Relaxed structures from a DFT study of interstitial Mo in C (Fd-3m)

They can include metastable forms and reference structures, such as a clean host or a free molecule. Learned potentials proposed many of the starting structures, and made any amorphous part.

A periodic cell (C280Mo, charge +1, net moment 1 μB), relaxed in r2SCAN with forces of up to 0.13 eV/Å left:
281
Lattice="0 -7.1195 10.6792 -7.1195 -10.6792 0 10.6792 0 -7.1195" pbc="T T T"
C 4.002 -10.226 -6.672
C 9.345 -1.326 -6.678
C 3.117 -9.336 -5.787
C 4.898 -7.563 -5.785
C 6.687 -5.782 -5.791
C 8.486 -4.002 -5.81
C 8.467 -0.429 -5.795
C 5.883 -3.095 -4.965
C 2.234 -10.223 -4.899
C 4.007 -8.45 -4.894
C 5.792 -6.674 -4.892
C 7.62 -4.893 -4.935
C 9.355 -3.107 -4.895
C 7.599 -1.314 -4.912
C 5.172 -2.044 -4.187
C 6.781 -3.997 -4.077
C 3.125 -11.111 -4.003
C 1.349 -9.327 -4.01
C 4.897 -9.336 -4
C 3.113 -7.564 -4.006
C 6.681 -7.562 -3.999
C 4.91 -5.776 -4.001
C 8.487 -2.205 -4.014
C 6.733 -0.385 -4.016
Mo 3.8 -2.916 -3.315
C 5.947 -4.894 -3.198
C 2.247 -11.996 -3.116
C 0.478 -10.202 -3.118
C 4.011 -10.225 -3.112
C 2.226 -8.453 -3.113
C 5.785 -8.448 -3.111
C 0.401 -6.712 -3.117
C 3.996 -6.678 -3.097
C 7.587 -6.684 -3.114
C 2.132 -4.99 -3.125
C 7.625 -3.089 -3.133
C 5.88 -1.265 -3.134
C 5.362 -3.819 -2.407
C 3.127 -12.895 -2.223
C -2.221 -11.112 -2.227
C 1.371 -11.093 -2.224
C 4.898 -11.118 -2.222
C -0.45 -9.347 -2.224
C 3.123 -9.336 -2.221
C 1.293 -7.603 -2.22
C 4.892 -7.561 -2.22
C 2.997 -5.893 -2.202
C -0.466 -5.798 -2.224
C 6.718 -5.789 -2.236
C 1.3 -4.017 -2.218
C 8.479 -3.996 -2.226
C 6.78 -2.148 -2.228
C 4.169 -4.178 -2.05
C 2.918 -2.052 -1.956
C 2.242 -13.786 -1.333
C 0.502 -11.969 -1.334
C 4.012 -12.008 -1.332
C -1.335 -10.234 -1.331
C 2.242 -10.22 -1.331
C 5.786 -10.231 -1.333
C -3.117 -8.454 -1.331
C 0.424 -8.474 -1.328
C 4.005 -8.454 -1.329
C 7.562 -8.45 -1.338
C -1.346 -6.683 -1.332
C 2.155 -6.743 -1.317
C 5.772 -6.659 -1.345
C 0.423 -4.909 -1.327
C 7.589 -4.888 -1.336
C 5.945 -3.027 -1.332
C 3.991 -1.285 -1.269
C 3.763 -5.07 -1.159
C 2.131 -3.107 -1.243
C 6.67 -7.554 -0.451
C 4.904 -2.225 -0.45
C 3.122 -14.68 -0.444
C 1.359 -12.891 -0.442
C 4.898 -12.902 -0.445
C -4.009 -11.079 -0.396
C -0.437 -11.118 -0.445
C 3.124 -11.118 -0.442
C 1.331 -9.351 -0.439
C -2.229 -9.341 -0.438
C 4.896 -9.342 -0.443
C -4.004 -7.564 -0.443
C -0.458 -7.574 -0.438
C 3.096 -7.589 -0.43
C -2.227 -5.788 -0.446
C 1.296 -5.807 -0.424
C 4.858 -5.813 -0.414
C 8.463 -5.78 -0.447
C -0.455 -4.008 -0.443
C 6.716 -3.987 -0.438
C 1.267 -2.218 -0.388
C 2.996 -4.027 -0.337
C 4.011 -13.792 0.444
C -1.333 -12.013 0.447
C 2.237 -12.01 0.449
C 5.787 -12.014 0.443
C 4.01 -10.234 0.448
C 5.783 -8.451 0.443
C -3.113 -6.677 0.444
C 7.562 -6.665 0.436
C -1.327 -4.9 0.437
C 5.769 -4.88 0.43
C 9.347 -4.888 0.443
C 0.467 -13.786 0.455
C -3.119 -10.212 0.471
C 0.445 -10.236 0.45
C -1.34 -8.458 0.451
C 2.218 -8.469 0.457
C -4.893 -8.449 0.451
C 0.426 -6.689 0.458
C 3.99 -6.704 0.475
C 2.154 -4.912 0.514
C 0.408 -3.113 0.478
C 3.99 -3.129 0.451
C 2.209 -1.323 0.47
C 1.343 -14.678 1.335
C -4.014 -12.901 1.342
C -0.444 -12.903 1.333
C 3.122 -12.904 1.334
C -5.79 -11.113 1.348
C -2.229 -11.121 1.339
C 1.336 -11.127 1.336
C 4.9 -11.125 1.333
C 3.114 -9.353 1.34
C -0.447 -9.348 1.339
C 6.677 -9.341 1.328
C -2.226 -7.566 1.341
C 1.328 -7.574 1.344
C 4.888 -7.576 1.345
C 8.452 -7.557 1.325
C -0.451 -5.792 1.343
C 6.669 -5.775 1.32
C 10.226 -5.774 1.332
C 4.885 -4.002 1.332
C -0.455 -2.216 1.347
C -4.005 -9.33 1.351
C 3.094 -5.797 1.361
C 1.294 -4.01 1.376
C 4.003 -15.573 2.22
C -1.34 -13.791 2.219
C 2.229 -13.796 2.22
C -6.675 -12.005 2.232
C -3.121 -12.013 2.226
C 0.442 -12.017 2.22
C 4.011 -12.017 2.222
C -4.896 -10.225 2.233
C -1.34 -10.237 2.225
C 2.226 -10.241 2.227
C 5.791 -10.234 2.218
C 0.444 -8.462 2.231
C 4.005 -8.464 2.23
C -3.115 -8.45 2.234
C 7.57 -8.448 2.21
C -1.33 -6.682 2.229
C 2.215 -6.686 2.241
C 5.783 -6.667 2.213
C 9.337 -6.666 2.219
C 0.427 -4.9 2.249
C 3.997 -4.893 2.225
C 7.561 -4.887 2.216
C 2.214 -3.115 2.236
C 1.331 -16.458 3.105
C -0.451 -14.68 3.105
C 3.116 -14.692 3.102
C -5.786 -12.898 3.121
C -2.233 -12.904 3.111
C 1.33 -12.911 3.103
C 4.899 -12.909 3.108
C -4.008 -11.12 3.118
C -0.457 -11.129 3.105
C 3.116 -11.133 3.109
C 6.684 -11.123 3.103
C 1.334 -9.354 3.116
C -2.226 -9.345 3.118
C 4.904 -9.346 3.107
C 8.468 -9.338 3.094
C -0.441 -7.572 3.121
C 3.116 -7.571 3.119
C 6.683 -7.553 3.095
C -2.204 -5.788 3.11
C 1.329 -5.792 3.128
C 4.893 -5.773 3.101
C -0.446 -4.003 3.126
C 3.108 -4.004 3.118
C -1.337 -15.566 3.995
C 2.223 -15.575 3.995
C -3.121 -13.794 4.003
C 0.439 -13.797 3.996
C 4.006 -13.817 3.982
C -4.896 -12.01 4.008
C -1.347 -12.018 3.998
C 2.219 -12.032 3.984
C 5.795 -12.017 3.997
C -3.118 -10.233 4.006
C 0.425 -10.244 3.988
C 4.017 -10.243 3.994
C 7.599 -10.229 3.969
C -1.332 -8.461 4.008
C 2.228 -8.463 4.01
C 5.806 -8.443 3.975
C 0.447 -6.683 4.014
C 4.01 -6.657 3.986
C 7.567 -6.665 3.993
C -1.324 -4.894 4.009
C 2.221 -4.896 4.009
C 0.448 -3.111 4.01
C 3.115 -12.952 4.849
C 6.736 -9.332 4.834
C 4.916 -7.522 4.849
C -0.441 -16.45 4.881
C -2.233 -14.685 4.888
C 1.328 -14.691 4.883
C -4.008 -12.903 4.894
C -0.465 -12.914 4.883
C -2.232 -11.126 4.892
C 1.291 -11.148 4.854
C 4.905 -11.122 4.88
C -0.449 -9.353 4.894
C 3.133 -9.362 4.88
C -4.006 -9.34 4.896
C -2.215 -7.57 4.894
C 1.34 -7.575 4.903
C -0.439 -5.787 4.899
C 3.116 -5.784 4.893
C 1.336 -4.003 4.897
C 3.997 -12.081 5.735
C 2.171 -10.287 5.736
C 4.066 -8.402 5.73
C -3.118 -15.574 5.782
C 0.443 -15.572 5.777
C -4.895 -13.793 5.785
C -1.349 -13.802 5.779
C 2.211 -13.816 5.773
C -3.119 -12.015 5.783
C 0.411 -12.035 5.774
C -1.343 -10.237 5.782
C 0.443 -8.461 5.787
C -1.33 -6.676 5.785
C 2.227 -6.678 5.787
C 5.802 -6.648 5.771
C 0.449 -4.894 5.786
C 2.92 -11.396 6.5
C -2.225 -16.46 6.67
C -4.007 -14.684 6.673
C -0.468 -14.701 6.669
C 1.264 -12.964 6.668
C -2.233 -12.909 6.671
C -4.005 -11.123 6.673
C -0.462 -11.133 6.671
C 1.313 -9.363 6.688
C -2.229 -9.343 6.672
C -0.447 -7.565 6.676
C 3.131 -7.551 6.687
C 1.335 -5.783 6.678
C -3.11 -17.345 7.568
C -4.894 -15.573 7.565
C -1.346 -15.581 7.563
C -3.119 -13.797 7.562
C -1.347 -12.022 7.562
C -3.116 -10.234 7.56
C 0.425 -10.245 7.569
C -1.34 -8.452 7.56
C 2.171 -8.409 7.612
C 0.426 -6.658 7.567
C -2.228 -11.126 8.45
C -4.007 -16.458 8.46
C -5.783 -14.683 8.453
C -2.232 -14.688 8.454
C -4.004 -12.906 8.451
C -0.456 -9.342 8.454
C 1.292 -7.524 8.473
C -4.891 -13.796 9.341
C -3.114 -12.018 9.339
C -1.335 -10.234 9.336
C -4.902 -17.334 9.359
C 0.416 -8.444 9.359
C -5.789 -16.452 10.241
C -0.457 -7.552 10.236

A periodic cell (C280Mo, charge -1, net moment 1 μB), relaxed in r2SCAN with forces of up to 0.17 eV/Å left:
281
Lattice="0 -7.1195 10.6792 -7.1195 -10.6792 0 10.6792 0 -7.1195" pbc="T T T"
C 4.003 -10.226 -6.673
C 9.345 -1.325 -6.678
C 3.118 -9.334 -5.786
C 4.899 -7.559 -5.782
C 6.687 -5.78 -5.789
C 8.489 -4.003 -5.813
C 8.466 -0.43 -5.794
C 5.886 -3.096 -4.965
C 2.235 -10.221 -4.899
C 4.007 -8.445 -4.892
C 5.789 -6.665 -4.886
C 7.626 -4.891 -4.937
C 9.356 -3.106 -4.895
C 7.599 -1.315 -4.91
C 5.205 -2.006 -4.224
C 6.79 -4.001 -4.079
C 3.127 -11.109 -4.004
C 1.352 -9.323 -4.009
C 4.898 -9.333 -4.001
C 3.116 -7.555 -4.002
C 6.682 -7.559 -3.998
C 4.911 -5.758 -3.989
C 8.49 -2.206 -4.013
C 6.738 -0.383 -4.008
Mo 3.914 -2.958 -3.277
C 5.979 -4.896 -3.186
C 2.25 -11.995 -3.116
C 0.483 -10.196 -3.118
C 4.012 -10.222 -3.112
C 2.228 -8.447 -3.114
C 5.785 -8.444 -3.111
C 0.398 -6.713 -3.118
C 3.996 -6.664 -3.091
C 7.598 -6.691 -3.112
C 2.13 -4.974 -3.129
C 7.631 -3.088 -3.133
C 5.882 -1.264 -3.133
C 5.416 -3.865 -2.362
C 3.128 -12.893 -2.223
C -2.223 -11.123 -2.23
C 1.375 -11.089 -2.223
C 4.899 -11.116 -2.223
C -0.452 -9.349 -2.224
C 3.125 -9.331 -2.221
C 1.29 -7.602 -2.219
C 4.892 -7.554 -2.22
C 2.996 -5.883 -2.191
C -0.468 -5.799 -2.224
C 6.737 -5.798 -2.239
C 1.299 -4.017 -2.219
C 8.483 -3.995 -2.226
C 6.788 -2.147 -2.224
C 4.183 -4.178 -2.051
C 2.894 -2.064 -2.004
C 2.244 -13.785 -1.332
C 0.508 -11.967 -1.337
C 4.014 -12.007 -1.332
C -1.339 -10.238 -1.334
C 2.245 -10.217 -1.332
C 5.786 -10.229 -1.334
C -3.119 -8.457 -1.333
C 0.422 -8.475 -1.33
C 7.564 -8.45 -1.338
C 4.006 -8.449 -1.329
C -1.348 -6.683 -1.333
C 2.151 -6.742 -1.321
C 5.776 -6.656 -1.346
C 0.42 -4.907 -1.33
C 7.6 -4.892 -1.332
C 2.13 -3.103 -1.258
C 5.976 -3.041 -1.329
C 3.975 -1.302 -1.288
C 3.753 -5.069 -1.158
C 6.67 -7.552 -0.451
C 4.904 -2.238 -0.468
C 3.124 -14.678 -0.443
C 1.364 -12.888 -0.439
C 4.899 -12.901 -0.445
C -4.008 -11.089 -0.406
C -0.437 -11.12 -0.447
C 3.126 -11.116 -0.441
C -2.23 -9.344 -0.439
C 1.33 -9.35 -0.439
C 4.896 -9.34 -0.443
C -4.005 -7.564 -0.443
C -0.46 -7.575 -0.439
C 3.094 -7.587 -0.431
C -2.228 -5.789 -0.446
C 1.293 -5.806 -0.426
C 4.853 -5.81 -0.417
C 8.468 -5.78 -0.446
C -0.455 -4.008 -0.445
C 6.734 -3.984 -0.428
C 1.267 -2.223 -0.392
C 2.994 -4.038 -0.345
C 4.012 -13.791 0.446
C -1.337 -12.019 0.438
C 5.788 -12.014 0.444
C 0.443 -10.237 0.449
C 4.011 -10.232 0.449
C -1.342 -8.459 0.45
C 5.784 -8.45 0.443
C -3.115 -6.676 0.445
C 7.563 -6.664 0.436
C -1.326 -4.898 0.435
C 5.773 -4.878 0.428
C 9.348 -4.886 0.447
C 3.99 -3.134 0.438
C 0.477 -13.788 0.463
C 2.24 -12.009 0.451
C -3.123 -10.216 0.465
C 2.218 -8.468 0.456
C -4.895 -8.448 0.451
C 0.425 -6.688 0.456
C 3.991 -6.702 0.474
C 2.149 -4.908 0.513
C 0.406 -3.111 0.477
C 2.208 -1.327 0.463
C 1.348 -14.675 1.34
C -4.013 -12.904 1.334
C -0.443 -12.903 1.331
C 3.124 -12.902 1.337
C -5.788 -11.114 1.344
C -2.23 -11.123 1.332
C 1.336 -11.126 1.337
C 4.9 -11.124 1.335
C 3.113 -9.352 1.342
C -4.005 -9.331 1.348
C -0.449 -9.348 1.337
C 6.676 -9.34 1.329
C -2.226 -7.566 1.34
C 1.327 -7.573 1.343
C 4.887 -7.576 1.346
C 8.451 -7.557 1.325
C -0.45 -5.792 1.342
C 6.668 -5.774 1.32
C 10.225 -5.771 1.332
C 4.885 -4.001 1.326
C -0.456 -2.217 1.347
C 3.092 -5.795 1.359
C 1.291 -4.01 1.376
C 4.003 -15.572 2.221
C -1.341 -13.791 2.216
C 2.232 -13.795 2.225
C -6.674 -12.004 2.23
C -3.122 -12.014 2.221
C 0.441 -12.016 2.219
C 4.011 -12.016 2.225
C -4.897 -10.225 2.231
C -1.344 -10.239 2.219
C 2.226 -10.241 2.228
C 5.79 -10.234 2.22
C 0.444 -8.462 2.229
C 4.005 -8.464 2.232
C -3.116 -8.449 2.232
C 7.57 -8.447 2.211
C -1.328 -6.682 2.229
C 2.216 -6.686 2.24
C 5.783 -6.667 2.214
C 9.336 -6.665 2.22
C 0.427 -4.899 2.249
C 3.997 -4.891 2.22
C 7.562 -4.887 2.217
C 2.214 -3.115 2.232
C 1.331 -16.457 3.107
C -0.451 -14.679 3.105
C 3.119 -14.689 3.106
C -5.785 -12.898 3.119
C -2.234 -12.904 3.107
C 1.331 -12.908 3.106
C 4.9 -12.907 3.111
C -4.008 -11.121 3.115
C -0.461 -11.127 3.101
C 3.116 -11.131 3.114
C 6.684 -11.123 3.105
C 1.332 -9.354 3.115
C -2.227 -9.346 3.115
C 4.901 -9.347 3.111
C 8.47 -9.339 3.092
C -0.44 -7.573 3.119
C 3.114 -7.57 3.12
C 6.681 -7.555 3.096
C -2.2 -5.79 3.109
C 1.329 -5.792 3.127
C 4.891 -5.771 3.099
C -0.446 -4.003 3.125
C 3.108 -4.004 3.115
C -1.337 -15.566 3.994
C 2.223 -15.573 3.997
C -3.122 -13.794 4
C 0.439 -13.795 3.997
C 4.005 -13.812 3.988
C -4.896 -12.009 4.006
C -1.348 -12.018 3.995
C 2.217 -12.027 3.988
C 5.792 -12.014 4.001
C -3.118 -10.233 4.004
C 0.42 -10.246 3.983
C 4.014 -10.241 4.003
C 7.605 -10.228 3.965
C -1.33 -8.464 4.006
C 2.228 -8.465 4.012
C 5.804 -8.445 3.977
C 0.448 -6.683 4.014
C 4.01 -6.654 3.982
C 7.566 -6.666 3.995
C -1.322 -4.894 4.009
C 2.222 -4.896 4.008
C 0.449 -3.11 4.009
C 6.74 -9.339 4.832
C -0.442 -16.451 4.883
C -2.234 -14.685 4.888
C 1.33 -14.687 4.886
C -4.008 -12.903 4.893
C -0.465 -12.912 4.884
C 3.116 -12.943 4.859
C -2.232 -11.125 4.891
C 1.286 -11.137 4.851
C 4.904 -11.12 4.89
C -0.45 -9.353 4.89
C 3.127 -9.361 4.892
C -4.006 -9.339 4.895
C -2.209 -7.574 4.892
C 1.338 -7.576 4.903
C 4.909 -7.523 4.85
C -0.438 -5.788 4.898
C 3.114 -5.785 4.892
C 1.336 -4.003 4.896
C 2.157 -10.285 5.74
C 4.061 -8.408 5.736
C -3.119 -15.576 5.781
C 0.443 -15.57 5.777
C -4.894 -13.793 5.784
C -1.35 -13.803 5.778
C 2.211 -13.81 5.777
C 3.981 -12.061 5.751
C -3.12 -12.015 5.782
C 0.41 -12.034 5.772
C -1.343 -10.238 5.781
C 0.44 -8.463 5.787
C -1.328 -6.677 5.785
C 2.227 -6.681 5.788
C 5.801 -6.651 5.773
C 0.45 -4.894 5.786
C 2.893 -11.349 6.509
C -2.229 -16.464 6.671
C -4.008 -14.686 6.672
C -0.471 -14.702 6.67
C 1.264 -12.961 6.673
C -2.234 -12.909 6.671
C -4.005 -11.122 6.673
C -0.462 -11.132 6.67
C 1.313 -9.36 6.684
C -2.229 -9.342 6.671
C -0.448 -7.564 6.674
C 3.125 -7.564 6.687
C 1.333 -5.783 6.676
C -3.113 -17.355 7.566
C -4.895 -15.575 7.564
C -1.349 -15.584 7.562
C -3.12 -13.798 7.562
C -1.347 -12.021 7.561
C -3.116 -10.233 7.56
C 0.427 -10.243 7.567
C -1.339 -8.452 7.56
C 2.157 -8.413 7.61
C 0.422 -6.654 7.568
C -2.228 -11.126 8.449
C -4.008 -16.463 8.458
C -5.782 -14.683 8.453
C -2.234 -14.69 8.454
C -4.004 -12.906 8.452
C -0.454 -9.343 8.451
C 1.287 -7.522 8.461
C -4.892 -13.795 9.343
C -3.115 -12.017 9.339
C -1.333 -10.233 9.333
C -4.905 -17.338 9.355
C 0.415 -8.443 9.356
C -5.788 -16.453 10.239
C -0.457 -7.552 10.235

A periodic cell (C128Mo, charge +1, net moment 1 μB), relaxed in HSE06:
129
Lattice="7.1195 -7.1195 0 7.1195 0 7.1195 0 -7.1195 7.1195" pbc="T T T"
C 6.691 -5.766 1.316
C 1.292 -0.398 1.342
C 4.138 -4.152 1.493
C 2.913 -2.04 1.596
C 7.526 -8.428 2.226
C 5.753 -6.639 2.204
C 2.129 -3.092 2.303
C 3.759 -5.049 2.384
C 6.65 -7.53 3.098
C 4.847 -5.786 3.124
C 8.446 -5.763 3.103
C 6.69 -3.976 3.105
C 1.271 -2.205 3.147
C 4.895 -2.216 3.103
C 3.105 -0.4 3.142
C 2.999 -4.011 3.206
C 7.543 -10.218 4.003
C 5.776 -8.427 3.98
C 9.323 -8.434 4.01
C 3.989 -6.669 4.009
C 7.547 -6.65 3.99
C 5.753 -4.865 3.977
C 3.983 -3.116 4.001
C 2.162 -4.896 4.054
C 6.697 -9.321 4.851
C 4.89 -7.521 4.861
C 8.444 -7.545 4.885
C 3.097 -5.781 4.908
C 6.65 -5.758 4.869
C 10.225 -5.802 4.86
C 1.317 -3.993 4.902
C 4.877 -3.99 4.886
C 8.412 -4.003 4.858
C 3.106 -2.208 4.888
C 6.664 -2.217 4.893
C 4.886 -0.434 4.893
C 5.854 -10.203 5.724
C 4.052 -8.396 5.736
C 7.585 -12.004 5.762
C 9.342 -10.219 5.777
C 7.57 -8.428 5.768
C 11.113 -8.44 5.78
C 2.218 -6.674 5.793
C 9.324 -6.67 5.774
C 5.777 -6.641 5.767
C 3.991 -4.882 5.782
C 7.527 -4.886 5.767
C 5.766 -3.102 5.779
C 5.146 -9.157 6.499
C 10.034 -4.257 6.502
C 6.752 -11.107 6.611
C 8.47 -9.319 6.659
C 3.123 -7.545 6.688
C 6.697 -7.511 6.66
C 10.226 -7.549 6.668
C 1.338 -5.775 6.673
C 4.886 -5.765 6.667
C 8.39 -5.807 6.664
C 12.015 -5.763 6.677
C 3.11 -3.989 6.669
C 6.65 -3.993 6.667
C 4.882 -2.21 6.669
C 8.426 -2.229 6.689
C 6.664 -0.434 6.676
Mo 3.777 -10.013 7.354
C 5.917 -11.998 7.483
C 7.603 -10.203 7.543
C 5.853 -8.383 7.543
C 7.553 -13.776 7.563
C 9.344 -11.999 7.559
C 11.114 -10.22 7.559
C 2.165 -8.399 7.607
C 9.342 -8.437 7.559
C 12.885 -8.439 7.561
C 4.001 -6.654 7.566
C 7.543 -6.663 7.557
C 11.102 -6.662 7.575
C 9.247 -4.963 7.553
C 5.767 -4.881 7.561
C 7.533 -3.108 7.567
C 5.332 -10.918 8.257
C 8.465 -11.104 8.444
C 6.752 -9.27 8.446
C 10.229 -9.329 8.448
C 4.89 -7.543 8.447
C 11.997 -7.547 8.449
C 4.883 -3.99 8.45
C 8.437 -7.562 8.453
C 10.116 -5.868 8.472
C 3.109 -5.767 8.452
C 6.655 -5.774 8.451
C 8.414 -3.998 8.457
C 6.65 -2.208 8.453
C 9.331 -13.766 9.345
C 7.569 -11.993 9.333
C 11.115 -12 9.34
C 9.344 -10.219 9.34
C 12.886 -10.221 9.34
C 5.917 -10.141 9.336
C 7.585 -8.422 9.343
C 11.11 -8.443 9.341
C 5.772 -6.661 9.345
C 7.534 -4.89 9.349
C 3.987 -8.399 9.397
C 9.281 -6.715 9.356
C 10.229 -11.112 10.226
C 8.457 -9.333 10.234
C 12.005 -9.328 10.224
C 6.665 -7.556 10.234
C 10.216 -7.569 10.241
C 4.884 -5.772 10.232
C 8.416 -5.789 10.248
C 6.655 -3.992 10.233
C 11.113 -13.782 11.122
C 9.331 -12.006 11.107
C 12.892 -12.005 11.121
C 7.553 -10.223 11.115
C 11.121 -10.226 11.114
C 9.338 -8.454 11.133
C 5.774 -8.446 11.125
C 7.541 -6.673 11.132
C 12.01 -11.106 12.003
C 10.243 -9.348 12.005
C 8.447 -7.563 12.023
C 6.666 -5.774 12.015
C 12.893 -13.785 12.906
C 11.107 -12.057 12.859
C 9.285 -10.267 12.859
C 7.551 -8.448 12.908

A periodic cell (C128Mo, charge -1, net moment 1 μB), relaxed in HSE06:
129
Lattice="7.1195 -7.1195 0 7.1195 0 7.1195 0 -7.1195 7.1195" pbc="T T T"
C 6.706 -5.774 1.313
C 1.292 -0.401 1.331
C 4.153 -4.152 1.493
C 2.887 -2.055 1.548
C 7.526 -8.427 2.224
C 5.754 -6.635 2.204
C 2.125 -3.089 2.288
C 3.746 -5.047 2.386
C 6.648 -7.531 3.098
C 4.84 -5.78 3.12
C 8.451 -5.766 3.105
C 6.706 -3.973 3.115
C 1.272 -2.211 3.144
C 4.893 -2.229 3.086
C 3.107 -0.409 3.136
C 2.994 -4.024 3.199
C 7.544 -10.217 3.998
C 5.775 -8.427 3.982
C 9.322 -8.437 4.005
C 3.99 -6.664 4.004
C 7.547 -6.651 3.991
C 5.754 -4.864 3.975
C 3.981 -3.122 3.99
C 2.157 -4.894 4.053
C 6.699 -9.329 4.848
C 4.882 -7.518 4.858
C 8.445 -7.546 4.886
C 3.093 -5.782 4.906
C 6.648 -5.758 4.871
C 10.227 -5.796 4.868
C 1.316 -3.995 4.899
C 4.875 -3.991 4.882
C 8.412 -3.99 4.86
C 3.107 -2.21 4.882
C 6.659 -2.216 4.889
C 4.882 -0.432 4.891
C 5.854 -10.203 5.721
C 4.047 -8.399 5.738
C 7.588 -12.001 5.76
C 9.342 -10.219 5.774
C 7.569 -8.43 5.769
C 11.11 -8.438 5.778
C 2.218 -6.677 5.793
C 9.322 -6.665 5.777
C 5.774 -6.642 5.767
C 3.99 -4.883 5.78
C 7.526 -4.885 5.767
C 5.763 -3.102 5.776
C 5.178 -9.112 6.45
C 10.008 -4.206 6.514
C 6.758 -11.11 6.608
C 8.473 -9.318 6.658
C 3.118 -7.559 6.685
C 6.698 -7.508 6.669
C 10.226 -7.542 6.669
C 1.339 -5.777 6.67
C 4.882 -5.768 6.667
C 8.392 -5.804 6.67
C 12.012 -5.745 6.688
C 3.11 -3.99 6.667
C 6.649 -3.993 6.667
C 4.88 -2.208 6.667
C 8.423 -2.226 6.685
C 6.659 -0.43 6.675
Mo 3.901 -10.057 7.4
C 5.947 -12.001 7.494
C 7.608 -10.202 7.541
C 5.853 -8.382 7.543
C 9.245 -4.947 7.548
C 7.556 -13.78 7.565
C 9.345 -12.002 7.558
C 11.113 -10.219 7.559
C 2.153 -8.408 7.604
C 9.342 -8.434 7.558
C 12.882 -8.436 7.561
C 3.997 -6.663 7.563
C 7.544 -6.658 7.556
C 11.1 -6.65 7.581
C 5.763 -4.882 7.56
C 7.531 -3.107 7.566
C 5.388 -10.966 8.307
C 8.468 -11.104 8.444
C 10.229 -9.327 8.449
C 4.885 -7.554 8.445
C 11.995 -7.542 8.45
C 6.759 -9.269 8.45
C 8.435 -7.559 8.454
C 10.114 -5.859 8.483
C 3.109 -5.771 8.451
C 6.651 -5.775 8.451
C 4.88 -3.991 8.45
C 8.409 -3.998 8.458
C 6.649 -2.207 8.452
C 9.331 -13.772 9.343
C 7.577 -11.997 9.337
C 11.113 -12.002 9.341
C 5.948 -10.154 9.341
C 9.345 -10.218 9.341
C 12.883 -10.22 9.341
C 7.588 -8.42 9.341
C 11.109 -8.44 9.343
C 5.765 -6.665 9.344
C 7.526 -4.889 9.348
C 3.968 -8.417 9.378
C 9.277 -6.713 9.353
C 10.229 -11.112 10.231
C 8.458 -9.33 10.236
C 12.001 -9.327 10.227
C 6.661 -7.557 10.232
C 10.212 -7.566 10.241
C 4.881 -5.774 10.233
C 8.409 -5.788 10.248
C 6.651 -3.992 10.235
C 11.105 -13.782 11.122
C 9.331 -12.003 11.112
C 12.884 -12.004 11.125
C 7.557 -10.225 11.12
C 11.117 -10.223 11.122
C 5.765 -8.45 11.118
C 9.338 -8.453 11.136
C 7.535 -6.673 11.132
C 12.004 -11.105 12.013
C 10.237 -9.346 12.017
C 8.442 -7.563 12.022
C 6.661 -5.773 12.016
C 12.885 -13.777 12.91
C 11.087 -12.037 12.876
C 9.272 -10.264 12.866
C 7.542 -8.448 12.907
